Relaxed structures: Ti2Pt3Ni3

A uniaxial stress strained Ti2Pt3Ni3 along [010]. Positive strain is tensile. The atoms and the rest of the lattice relaxed, so that the only stress is the imposed one.

Ti2Pt3Ni3 (Pmmm), relaxed in PBEsol (VASP):
{"group": "Pmmm", "cell": {"a": 3.699, "b": 3.772, "c": 7.509}, "sites": [["Ni", "1b", 0.5, 0, 0], ["Ni", "1e", 0, 0.5, 0], ["Ni", "1g", 0, 0.5, 0.5], ["Pt", "1d", 0.5, 0, 0.5], ["Pt", "2t", 0.5, 0.5, 0.2409], ["Ti", "2q", 0, 0, 0.2419]]}

Ti2Pt3Ni3 (Pmmm), -1% uniaxial strain along [010], relaxed in r2SCAN (VASP):
{"group": "Pmmm", "cell": {"a": 3.73, "b": 3.758, "c": 7.587}, "sites": [["Ni", "1b", 0.5, 0, 0], ["Ni", "1e", 0, 0.5, 0], ["Ni", "1g", 0, 0.5, 0.5], ["Pt", "1d", 0.5, 0, 0.5], ["Pt", "2t", 0.5, 0.5, 0.2403], ["Ti", "2q", 0, 0, 0.2422]]}

Ti2Pt3Ni3 (Pmmm), -1% uniaxial strain along [010], relaxed in PBEsol (VASP):
{"group": "Pmmm", "cell": {"a": 3.713, "b": 3.734, "c": 7.533}, "sites": [["Ni", "1b", 0.5, 0, 0], ["Ni", "1e", 0, 0.5, 0], ["Ni", "1g", 0, 0.5, 0.5], ["Pt", "1d", 0.5, 0, 0.5], ["Pt", "2t", 0.5, 0.5, 0.2405], ["Ti", "2q", 0, 0, 0.2423]]}

Ti2Pt3Ni3 (Pmmm), -0.5% uniaxial strain along [010], relaxed in r2SCAN (VASP):
{"group": "Pmmm", "cell": {"a": 3.723, "b": 3.777, "c": 7.575}, "sites": [["Ni", "1b", 0.5, 0, 0], ["Ni", "1e", 0, 0.5, 0], ["Ni", "1g", 0, 0.5, 0.5], ["Pt", "1d", 0.5, 0, 0.5], ["Pt", "2t", 0.5, 0.5, 0.2405], ["Ti", "2q", 0, 0, 0.242]]}

Ti2Pt3Ni3 (Pmmm), -0.5% uniaxial strain along [010], relaxed in PBEsol (VASP):
{"group": "Pmmm", "cell": {"a": 3.706, "b": 3.753, "c": 7.521}, "sites": [["Ni", "1b", 0.5, 0, 0], ["Ni", "1e", 0, 0.5, 0], ["Ni", "1g", 0, 0.5, 0.5], ["Pt", "1d", 0.5, 0, 0.5], ["Pt", "2t", 0.5, 0.5, 0.2407], ["Ti", "2q", 0, 0, 0.2421]]}

Ti2Pt3Ni3 (Pmmm), +0.5% uniaxial strain along [010], relaxed in r2SCAN (VASP):
{"group": "Pmmm", "cell": {"a": 3.71, "b": 3.815, "c": 7.551}, "sites": [["Ni", "1b", 0.5, 0, 0], ["Ni", "1e", 0, 0.5, 0], ["Ni", "1g", 0, 0.5, 0.5], ["Pt", "1d", 0.5, 0, 0.5], ["Pt", "2t", 0.5, 0.5, 0.2409], ["Ti", "2q", 0, 0, 0.2416]]}

Ti2Pt3Ni3 (Pmmm), +0.5% uniaxial strain along [010], relaxed in PBEsol (VASP):
{"group": "Pmmm", "cell": {"a": 3.693, "b": 3.791, "c": 7.497}, "sites": [["Ni", "1b", 0.5, 0, 0], ["Ni", "1e", 0, 0.5, 0], ["Ni", "1g", 0, 0.5, 0.5], ["Pt", "1d", 0.5, 0, 0.5], ["Pt", "2t", 0.5, 0.5, 0.2411], ["Ti", "2q", 0, 0, 0.2417]]}

Ti2Pt3Ni3 (Pmmm), +1% uniaxial strain along [010], relaxed in r2SCAN (VASP):
{"group": "Pmmm", "cell": {"a": 3.703, "b": 3.834, "c": 7.54}, "sites": [["Ni", "1b", 0.5, 0, 0], ["Ni", "1e", 0, 0.5, 0], ["Ni", "1g", 0, 0.5, 0.5], ["Pt", "1d", 0.5, 0, 0.5], ["Pt", "2t", 0.5, 0.5, 0.2411], ["Ti", "2q", 0, 0, 0.2414]]}

Ti2Pt3Ni3 (Pmmm), +1% uniaxial strain along [010], relaxed in PBEsol (VASP):
{"group": "Pmmm", "cell": {"a": 3.687, "b": 3.81, "c": 7.485}, "sites": [["Ni", "1b", 0.5, 0, 0], ["Ni", "1e", 0, 0.5, 0], ["Ni", "1g", 0, 0.5, 0.5], ["Pt", "1d", 0.5, 0, 0.5], ["Pt", "2t", 0.5, 0.5, 0.2413], ["Ti", "2q", 0, 0, 0.2415]]}

Ti2Pt3Ni3 (Pmmm), +1% uniaxial strain along [010], other dimensions held, relaxed in r2SCAN (VASP):
{"group": "Pmmm", "cell": {"a": 3.717, "b": 3.834, "c": 7.562}, "sites": [["Ni", "1b", 0.5, 0, 0], ["Ni", "1e", 0, 0.5, 0], ["Ni", "1g", 0, 0.5, 0.5], ["Pt", "1d", 0.5, 0, 0.5], ["Pt", "2t", 0.5, 0.5, 0.241], ["Ti", "2q", 0, 0, 0.2417]]}

Ti2Pt3Ni3 (Pmmm), +1% uniaxial strain along [010], other dimensions held, relaxed in PBEsol (VASP):
{"group": "Pmmm", "cell": {"a": 3.699, "b": 3.81, "c": 7.509}, "sites": [["Ni", "1b", 0.5, 0, 0], ["Ni", "1e", 0, 0.5, 0], ["Ni", "1g", 0, 0.5, 0.5], ["Pt", "1d", 0.5, 0, 0.5], ["Pt", "2t", 0.5, 0.5, 0.2413], ["Ti", "2q", 0, 0, 0.2417]]}
